Relaxed structures: ZnIn2S2Se2

In ZnIn2S2Se2, one Zn atom in 5 was replaced by Ni, Cu or Cd. All runs used one cell of 35 atoms, in which the atoms and the lattice relaxed.

ZnIn2S2Se2 (P1), relaxed in r2SCAN:
35
Lattice="-2.8071 8.3632 -5.7303 8.3943 2.72 -5.7324 -8.4053 -2.9329 -5.7057" pbc="T T T"
In -0.067 8.141 -14.308
Se -4.151 4.131 -12.962
S -7.038 6.652 -12.855
S -1.438 6.653 -12.86
Zn -0.017 5.43 -11.453
In -2.815 2.523 -11.429
Zn -5.618 5.428 -11.447
In -2.816 8.17 -11.438
In 2.784 8.172 -11.444
S -4.341 1.156 -10.017
S 1.259 1.158 -10.023
S -4.342 6.803 -10.027
S 1.258 6.805 -10.033
Se -6.822 3.913 -9.915
Se -1.222 3.915 -9.92
Se 4.377 9.564 -9.936
In -2.861 -0.224 -8.572
In -2.862 5.423 -8.581
In 2.739 5.425 -8.587
Se -1.346 7.061 -7.251
Se -6.945 1.412 -7.235
Se -1.345 1.414 -7.241
Se 4.255 1.416 -7.247
S -4.232 3.935 -7.134
S 1.369 3.937 -7.14
S 6.969 3.939 -7.145
In -5.609 -0.195 -5.702
Zn -2.812 2.712 -5.726
Zn 2.789 2.714 -5.732
In -0.01 5.454 -5.717
Zn -2.813 8.359 -5.736
S -1.536 4.087 -4.306
Se -4.016 1.197 -4.194
Se 1.584 1.199 -4.2
In -0.056 2.707 -2.861

ZnIn2S2Se2 (P1), relaxed in PBEsol:
35
Lattice="-2.773 8.2647 -5.6609 8.2883 2.685 -5.6652 -8.3014 -2.9046 -5.6467" pbc="T T T"
In -0.067 8.039 -14.143
Se -4.07 4.115 -12.847
S -6.982 6.532 -12.731
S -1.452 6.534 -12.735
In -2.784 2.488 -11.299
Zn -5.55 5.354 -11.319
Zn -0.02 5.356 -11.324
In -2.785 8.072 -11.304
In 2.745 8.074 -11.308
S -4.33 1.16 -9.883
S 1.201 1.162 -9.888
S -4.331 6.743 -9.888
S 1.2 6.745 -9.893
Se -6.699 3.83 -9.775
Se -1.169 3.832 -9.779
Se 4.36 9.417 -9.789
In -2.824 -0.228 -8.478
In -2.825 5.356 -8.483
In 2.706 5.358 -8.487
Se -6.828 1.432 -7.186
Se -1.298 1.434 -7.191
Se 4.232 1.436 -7.195
Se -1.299 7.017 -7.196
S -4.21 3.851 -7.075
S 1.32 3.853 -7.079
S 6.85 3.855 -7.084
Zn -2.778 2.673 -5.663
Zn 2.752 2.675 -5.668
Zn -2.779 8.257 -5.668
In -5.542 -0.195 -5.638
In -0.013 5.391 -5.648
S -1.558 4.062 -4.232
Se -3.927 1.148 -4.119
Se 1.603 1.151 -4.123
In -0.053 2.675 -2.827

Ni substituting for Zn in ZnIn2S2Se2 (P1), 1 in 5, spin-polarized, relaxed in r2SCAN:
35
Lattice="-2.8341 8.3198 -5.7524 8.3755 2.701 -5.7127 -8.4218 -2.8984 -5.7319" pbc="T T T"
In -0.082 8.08 -14.297
Se -4.181 4.139 -13.007
S -7.063 6.613 -12.915
S -1.471 6.601 -12.866
Ni -0.097 -0.055 -11.488
In -2.862 2.53 -11.456
Zn -5.653 5.411 -11.482
In -2.859 8.128 -11.468
Zn -0.044 5.412 -11.442
In 2.769 8.156 -11.431
S 1.255 1.059 -10.041
S -4.369 1.169 -10.024
Se -6.837 3.882 -9.951
S -4.386 6.777 -10.048
S 1.23 6.789 -10.022
Se 4.421 9.581 -10.009
Se -1.261 3.899 -9.923
In -2.855 -0.214 -8.606
In -2.906 5.411 -8.588
In 2.711 5.396 -8.59
Se -6.983 1.392 -7.254
Se -1.353 1.418 -7.252
Se 4.244 1.419 -7.224
S -4.271 3.909 -7.151
S 6.879 3.887 -7.181
Se -1.47 7.07 -7.181
S 1.335 3.925 -7.137
In -5.633 -0.217 -5.736
Zn -2.839 2.696 -5.745
Zn 2.764 2.712 -5.72
In -0.057 5.447 -5.725
S -1.57 4.065 -4.314
Se -4.046 1.174 -4.222
Se 1.57 1.184 -4.198
In -0.088 2.68 -2.879

Ni substituting for Zn in ZnIn2S2Se2 (P1), 1 in 5, spin-polarized, relaxed in PBEsol:
35
Lattice="-2.7956 8.1956 -5.6833 8.2584 2.6585 -5.6457 -8.3098 -2.8677 -5.6799" pbc="T T T"
In -0.087 7.958 -14.135
Se -4.087 4.105 -12.906
S -6.999 6.458 -12.804
S -1.483 6.453 -12.744
Ni -0.116 -0.054 -11.369
Zn -5.575 5.311 -11.364
In -2.807 2.472 -11.342
Zn -0.041 5.32 -11.316
In -2.822 8.004 -11.339
In 2.731 8.042 -11.287
S 1.17 1.023 -9.94
S -4.348 1.173 -9.898
S -4.376 6.697 -9.918
S 1.168 6.711 -9.877
Se 4.424 9.433 -9.882
Se -6.712 3.78 -9.82
Se -1.203 3.8 -9.783
In -2.813 -0.221 -8.517
In -2.872 5.325 -8.496
In 2.678 5.309 -8.491
Se -6.856 1.402 -7.215
Se -1.302 1.436 -7.205
Se 4.218 1.442 -7.174
S -4.251 3.81 -7.089
S 1.28 3.827 -7.076
S 6.776 3.757 -7.106
Se -1.467 7.03 -7.103
In -5.568 -0.229 -5.68
Zn -2.806 2.645 -5.682
Zn 2.725 2.671 -5.652
In -0.07 5.375 -5.66
S -1.593 4.024 -4.238
Se -3.954 1.107 -4.149
Se 1.594 1.124 -4.122
In -0.085 2.628 -2.84

Cu substituting for Zn in ZnIn2S2Se2 (P1), 1 in 5, spin-polarized, relaxed in r2SCAN:
35
Lattice="-2.8273 8.3626 -5.6965 8.3508 2.6995 -5.6771 -8.3979 -2.9414 -5.7187" pbc="T T T"
In -0.121 8.149 -14.245
Se -4.19 4.135 -12.954
S -7.07 6.645 -12.835
S -1.475 6.641 -12.8
Cu -0.046 -0.181 -11.364
In -2.835 2.517 -11.42
Zn -5.653 5.424 -11.431
Zn -0.05 5.415 -11.406
In 2.741 8.147 -11.36
In -2.848 8.16 -11.381
S -4.35 1.142 -9.993
S 1.209 1.148 -9.964
S -4.386 6.787 -9.992
S 1.204 6.781 -9.952
Se -6.841 3.911 -9.895
Se -1.255 3.898 -9.882
Se 4.397 9.548 -9.902
In -2.844 -0.244 -8.58
In -2.911 5.393 -8.563
In 2.711 5.395 -8.541
Se -6.954 1.405 -7.246
Se -1.346 1.399 -7.232
Se 4.242 1.397 -7.193
S -4.265 3.902 -7.108
S 1.347 3.917 -7.085
S 6.911 3.9 -7.06
Se -1.502 7.03 -7.103
In -5.626 -0.2 -5.706
Zn -2.817 2.691 -5.719
Zn 2.777 2.693 -5.679
In -0.025 5.439 -5.671
S -1.556 4.06 -4.284
Se -4.014 1.173 -4.192
Se 1.565 1.171 -4.154
In -0.085 2.681 -2.821

Cu substituting for Zn in ZnIn2S2Se2 (P1), 1 in 5, spin-polarized, relaxed in PBEsol:
35
Lattice="-2.7792 8.1953 -5.6195 8.2749 2.6501 -5.6263 -8.3069 -2.9106 -5.6568" pbc="T T T"
In -0.088 7.965 -14.081
Se -4.08 4.073 -12.848
S -7.011 6.435 -12.689
S -1.47 6.444 -12.683
Cu -0.021 -0.202 -11.281
In -2.779 2.424 -11.299
Zn -5.555 5.277 -11.291
Zn -0.025 5.283 -11.278
In -2.794 7.985 -11.253
In 2.744 7.994 -11.229
S -4.34 1.129 -9.862
S 1.154 1.105 -9.859
S -4.35 6.662 -9.85
S 1.17 6.674 -9.83
Se 4.383 9.365 -9.764
Se -6.711 3.765 -9.742
Se -1.181 3.755 -9.748
In -2.823 -0.268 -8.468
In -2.825 5.294 -8.445
In 2.694 5.293 -8.444
Se -6.841 1.387 -7.187
Se -1.305 1.406 -7.182
Se 4.229 1.414 -7.159
Se -1.379 6.974 -7.103
S 6.831 3.744 -7.015
S -4.227 3.79 -7.046
S 1.306 3.801 -7.031
In -5.561 -0.229 -5.622
Zn -2.78 2.633 -5.642
Zn 2.754 2.64 -5.623
In -0.026 5.354 -5.614
S -1.574 4.019 -4.202
Se -3.929 1.108 -4.103
Se 1.594 1.109 -4.088
In -0.078 2.617 -2.785

Cd substituting for Zn in ZnIn2S2Se2 (P1), 1 in 5, relaxed in r2SCAN:
35
Lattice="-2.8267 8.4165 -5.7459 8.4427 2.7373 -5.743 -8.4575 -2.9489 -5.7206" pbc="T T T"
In -0.038 8.209 -14.314
Se -4.23 4.167 -12.974
S -1.436 6.721 -12.886
S -7.115 6.717 -12.848
In -2.878 2.551 -11.475
Zn -0.04 5.446 -11.491
Zn -5.679 5.483 -11.459
In -2.84 8.223 -11.466
In 2.787 8.186 -11.449
S -4.353 6.834 -10.053
S 1.255 6.802 -10.069
S -4.363 1.148 -10.043
Se -1.25 3.91 -9.978
S 1.334 1.276 -9.923
Se -6.88 3.95 -9.943
Se 4.328 9.521 -9.844
In -2.913 -0.235 -8.569
In -2.869 5.429 -8.628
In 2.754 5.455 -8.607
Se -1.247 7.036 -7.389
Se -1.37 1.403 -7.257
S 6.9 4.043 -7.278
Se -6.998 1.416 -7.25
Se 4.317 1.412 -7.227
S 1.414 3.944 -7.153
S -4.243 3.974 -7.15
Zn -2.814 2.749 -5.752
In 0.027 5.476 -5.761
Cd -2.831 8.396 -5.756
In -5.633 -0.154 -5.686
Zn 2.823 2.714 -5.738
S -1.532 4.148 -4.357
Se -4.023 1.246 -4.211
Se 1.566 1.225 -4.213
In -0.071 2.766 -2.894

Cd substituting for Zn in ZnIn2S2Se2 (P1), 1 in 5, relaxed in PBEsol:
35
Lattice="-2.7916 8.3118 -5.6774 8.3329 2.6992 -5.6779 -8.3493 -2.9189 -5.6636" pbc="T T T"
In -0.04 8.101 -14.155
Se -4.145 4.145 -12.862
S -1.451 6.594 -12.764
S -7.055 6.589 -12.726
Zn -0.04 5.368 -11.365
In -2.842 2.51 -11.346
Zn -5.607 5.403 -11.334
In -2.808 8.118 -11.336
In 2.751 8.085 -11.319
S -4.35 1.149 -9.911
S 1.198 6.739 -9.933
S -4.34 6.77 -9.916
S 1.269 1.277 -9.794
Se -1.195 3.823 -9.839
Se -6.754 3.862 -9.805
Se 4.314 9.369 -9.701
In -2.872 -0.241 -8.479
In -2.83 5.36 -8.53
In 2.719 5.382 -8.51
Se -1.201 6.993 -7.335
Se -6.879 1.435 -7.204
Se -1.323 1.42 -7.21
Se 4.29 1.43 -7.179
S 6.781 3.95 -7.216
S -4.22 3.885 -7.094
S 1.362 3.856 -7.095
Zn -2.78 2.706 -5.69
Zn 2.784 2.673 -5.676
In 0.021 5.413 -5.694
Cd -2.794 8.288 -5.689
In -5.566 -0.155 -5.626
S -1.555 4.12 -4.286
Se -3.933 1.193 -4.137
Se 1.583 1.175 -4.137
In -0.069 2.73 -2.86
